Relaxed structures: Cd2ZnTe3

The Zn and Cd atoms of Cd2ZnTe3 were arranged in different patterns on the sites that they share. All patterns used one cell of 12 atoms with 6 of these sites, and the atoms and the lattice relaxed.

Cd2ZnTe3 (Cc), relaxed in PBEsol:
{"group": "Cc", "cell": {"a": 7.764, "b": 13.482, "c": 7.751, "beta": 109.27}, "sites": [["Cd", "4a", 0.416, 0.2539, 0.5001], ["Cd", "4a", 0.4179, 0.0843, 0.9998], ["Te", "4a", 0.2762, 0.0843, 0.6169], ["Te", "4a", 0.2972, 0.2597, 0.1178], ["Te", "4a", 0.3012, 0.4249, 0.6389], ["Zn", "4a", 0.4172, 0.4202, 0.0007]]}
